Relaxed structures: Ga4Al2P3As3

One point defect at a time was put into Ga4Al2P3As3: Al-on-As antisite (site 1 of 3); P-on-As antisite (site 2 of 3); P interstitial. The perfect cell has 24 atoms. Its lattice was held, and the atoms relaxed.

Ga4Al2P3As3 (Pm), relaxed in r2SCAN:
{"group": "Pm", "cell": {"a": 6.813, "b": 3.935, "c": 9.642, "beta": 90.01}, "sites": [["Al", "1a", 0.3266, 0, 0.669], ["Al", "1b", 0.84, 0.5, 0.6713], ["As", "1a", 0.3319, 0, 0.4141], ["As", "1b", 0.5004, 0.5, 0.7526], ["As", "1b", 0.8347, 0.5, 0.4169], ["Ga", "1a", 0.6676, 0, 0.3283], ["Ga", "1a", 0, 0, 0.0004], ["Ga", "1b", 0.1657, 0.5, 0.3245], ["Ga", "1b", 0.5001, 0.5, 0.0063], ["P", "1a", 0.6679, 0, 0.0834], ["P", "1a", 0.9996, 0, 0.753], ["P", "1b", 0.1655, 0.5, 0.0802]]}

A neutral Al-on-As antisite (site 1 of 3) in Ga4Al2P3As3 (Pm), 24-atom cell, spin-polarized, relaxed in r2SCAN:
24
Lattice="-6.8128 3.9347 -0.0007 6.8128 3.9347 0.0007 -0.001 3.9347 -9.6416" pbc="T T T"
P -0.022 3.957 -7.288
As -3.419 5.902 -7.275
Al 3.409 5.902 -7.316
P -0.022 7.847 -7.288
Al -1.113 5.902 -6.466
Al -0.981 9.837 -6.459
Al 2.152 3.887 -6.359
Al 2.152 7.917 -6.359
As -1.132 5.902 -4.027
As 5.701 5.902 -4.045
As 2.238 3.912 -3.938
As 2.238 7.892 -3.938
Ga -2.259 3.922 -3.195
Ga 4.554 3.948 -3.195
Ga 1.116 5.902 -3.12
Ga 1.103 1.967 -3.05
P -2.241 3.918 -0.854
P 4.572 3.952 -0.853
P 1.127 5.902 -0.77
P 1.157 1.967 -0.735
Ga -3.33 5.902 -0.093
Ga 3.416 5.902 -0.094
Ga -6.806 3.944 -0.029
Ga 0.007 3.925 -0.028

A neutral Al-on-As antisite (site 1 of 3) in Ga4Al2P3As3 (Pm), 24-atom cell, spin-polarized, relaxed in PBEsol:
24
Lattice="-6.8004 3.9283 -0.0011 6.8004 3.9283 0.0011 -0.0016 3.9283 -9.6274" pbc="T T T"
P -0.022 3.952 -7.284
As -3.415 5.892 -7.27
Al 3.408 5.892 -7.3
P -0.022 7.833 -7.284
Al -1.111 5.892 -6.457
Al -0.978 9.821 -6.456
Al 2.147 3.883 -6.352
Al 2.147 7.902 -6.352
As -1.13 5.892 -4.018
As 5.693 5.892 -4.041
As 2.232 3.903 -3.928
As 2.232 7.882 -3.928
Ga -2.255 3.914 -3.191
Ga 4.545 3.943 -3.19
Ga 1.115 5.892 -3.113
Ga 1.097 1.964 -3.035
P -2.237 3.912 -0.852
P 4.563 3.945 -0.851
P 1.124 5.892 -0.767
P 1.157 1.964 -0.724
Ga -3.323 5.892 -0.097
Ga 3.409 5.892 -0.096
Ga -6.795 3.937 -0.031
Ga 0.006 3.919 -0.03

A neutral P-on-As antisite (site 2 of 3) in Ga4Al2P3As3 (Pm), 24-atom cell, relaxed in r2SCAN:
24
Lattice="-6.8128 3.9347 -0.0007 6.8128 3.9347 0.0007 -0.001 3.9347 -9.6416" pbc="T T T"
P 0.009 3.935 -7.262
P -0.004 7.869 -7.26
As -3.41 5.912 -7.242
As 3.403 5.892 -7.242
Al -1.091 5.898 -6.476
Al 2.227 7.869 -6.45
Al -1.091 9.841 -6.476
Al 2.223 3.935 -6.383
P 2.26 3.935 -3.983
As -1.126 5.904 -4.021
As 5.687 5.9 -4.02
As 2.26 7.869 -3.993
Ga 1.15 2.005 -3.151
Ga -2.265 3.935 -3.171
Ga 4.503 3.935 -3.179
Ga 1.15 5.864 -3.151
P 1.132 1.975 -0.788
P -2.263 3.935 -0.805
P 4.541 3.935 -0.804
P 1.132 5.894 -0.788
Ga -3.409 5.897 -0.052
Ga 3.404 5.907 -0.052
Ga 0.001 3.935 -0.003
Ga 0.006 7.869 -0.022

A neutral P-on-As antisite (site 2 of 3) in Ga4Al2P3As3 (Pm), 24-atom cell, relaxed in PBEsol:
24
Lattice="-6.8004 3.9283 -0.0011 6.8004 3.9283 0.0011 -0.0016 3.9283 -9.6274" pbc="T T T"
P 0.009 3.928 -7.258
P -0.005 7.857 -7.254
As -3.404 5.904 -7.235
As 3.396 5.881 -7.233
Al -1.087 5.888 -6.468
Al -1.087 9.826 -6.468
Al 2.216 3.928 -6.368
Al 2.22 7.857 -6.44
P 2.255 3.928 -3.972
As -1.123 5.895 -4.014
As 5.677 5.89 -4.012
As 2.254 7.857 -3.984
Ga -2.261 3.928 -3.165
Ga 4.493 3.928 -3.172
Ga 1.149 2.003 -3.142
Ga 1.149 5.854 -3.142
P 1.129 1.972 -0.785
P -2.258 3.928 -0.804
P 4.533 3.928 -0.802
P 1.129 5.884 -0.785
Ga -3.403 5.887 -0.056
Ga 3.398 5.898 -0.054
Ga 0 3.928 -0.005
Ga 0.007 7.857 -0.025

A neutral P interstitial in Ga4Al2P3As3 (Pm), 24-atom cell, relaxed in r2SCAN:
25
Lattice="-6.8128 3.9347 -0.0007 6.8128 3.9347 0.0007 -0.001 3.9347 -9.6416" pbc="T T T"
P 0.438 7.109 -7.938
P 0.009 3.932 -7.285
As -3.403 5.9 -7.274
As 3.419 5.872 -7.27
Al 2.261 7.851 -6.47
Al 2.224 3.916 -6.447
Al -1.087 5.868 -6.449
Al 5.595 6.165 -6.305
P -0.158 8.105 -6.155
As 2.252 3.939 -4.012
As -1.178 5.855 -3.981
As 2.316 7.847 -4.036
As 5.617 6.006 -3.879
Ga -5.673 5.859 -3.254
Ga 4.538 3.944 -3.189
Ga 1.114 5.929 -3.2
Ga -2.322 3.981 -3.017
P 1.15 1.943 -0.933
P 1.145 5.984 -0.856
P 4.535 3.958 -0.824
P -2.319 3.981 -0.722
Ga 0.01 3.991 -0.37
Ga 3.374 2.027 -0.065
Ga 3.398 5.905 -0.062
Ga -0.02 0.044 -0.044

A neutral P interstitial in Ga4Al2P3As3 (Pm), 24-atom cell, relaxed in PBEsol:
25
Lattice="-6.8004 3.9283 -0.0011 6.8004 3.9283 0.0011 -0.0016 3.9283 -9.6274" pbc="T T T"
P 0.469 7.058 -7.915
P 0.007 3.921 -7.296
As -3.399 5.902 -7.276
As 3.418 5.856 -7.271
Al 2.287 7.842 -6.453
Al 2.209 3.915 -6.438
Al -1.093 5.841 -6.448
Al 5.607 6.123 -6.322
P -0.121 8.057 -6.086
As 2.239 3.934 -4.004
As -1.183 5.842 -3.983
As 2.324 7.832 -4.019
As 5.609 5.995 -3.889
Ga 4.528 3.94 -3.199
Ga -5.666 5.845 -3.248
Ga 1.103 5.922 -3.197
Ga -2.307 3.969 -2.992
P 1.127 1.965 -0.925
P 1.132 5.99 -0.856
P 4.52 3.959 -0.836
P -2.326 3.985 -0.701
Ga -0.006 4.011 -0.338
Ga -0.028 0.062 -0.055
Ga 3.348 2.041 -0.075
Ga 3.382 5.898 -0.074
